Computed properties of LiInS2 (R-3m)

LiInS2 was modelled from LiInO2 (R-3m) by replacing O by S.

Method
VASP relaxed the cell in HSE06, with PBE PAW potentials (Li_sv, S, In_d), a 520 eV cutoff, Gaussian smearing of 0.02 eV, 25% exact exchange screened at 0.2 1/Å, and energies, forces and stresses corrected to twice the k-points along each axis by r2SCAN's change. A copy was also relaxed with r2SCAN (VASP) and the machine-learned potential MACE-MPA-0.

Computing times, on virtual CPUs of a shared Intel Xeon server
Method | k-points | One run
HSE06 (VASP) | 6×6×6 | 4.8 min on 12 CPUs
r2SCAN (VASP) | 10×10×10 | 2.7 min on 1 CPU
LAK (VASP) | 10×10×10 | 3.6 min on 1 CPU
TM (VASP) | 10×10×10 | 90 s on 2 CPUs
CAM-B3LYP (VASP) | 4×4×4 | 2.5 min on 8 CPUs
MACE-MPA-0 | n/a | under 1 s on 1 CPU
One run is the wall time to compute the 4-atom cell from scratch, at fixed geometry with those k-points, plus any analysis of its bands, orbitals and charges, which differs between methods. Semilocal runs correct the energies, forces and stresses of HSE06 (VASP) and CAM-B3LYP (VASP) for a coarse k-mesh, and a single run's time leaves them out.

The formation energy's elemental references include the S8 molecule.

Structure
The crystal is trigonal (R-3m). Its primitive cell in POSCAR format:
LiInS2
1.0
-3.7382 0 0
1.8691 -3.2373 0
1.8691 1.0791 6.161
Li S In
1 2 1
Direct
0 0 0
0.4946 0.2473 0.742
0.5054 0.7527 0.258
0 0.5 0.5

Li has 6 S at 2.68 Å; In has 6 S at 2.62 Å.

Properties
Property | HSE06 | r2SCAN | MACE-MPA-0
Band gap (eV) | 2.67 | 2.16 | n/a
Formation energy (eV/atom) | −0.989 | −1.107 | −0.888
Volume per atom (Å³) | 18.64 | 18.70 | 19.02
Bulk modulus (GPa) | n/a | n/a | 54
Harmonic-mean electron mass (m_e) | n/a | 0.482 | n/a
Shear modulus (GPa) | n/a | n/a | 34

In HSE06 the gap is indirect; the conduction edge is mainly In s and S p. CAM-B3LYP typically makes a semiconductor's gap 2.5 eV too wide. The hybrid CAM-B3LYP in the program VASP disagrees on the band gap, giving 5.47 eV.

Experiment
A sample of this composition has been made, with a cell that fits Pna21 (quoted by Fossier et al., 2004).

Stability
At 0 K, PBEsol in the program VASP finds no imaginary vibration at the zone centre.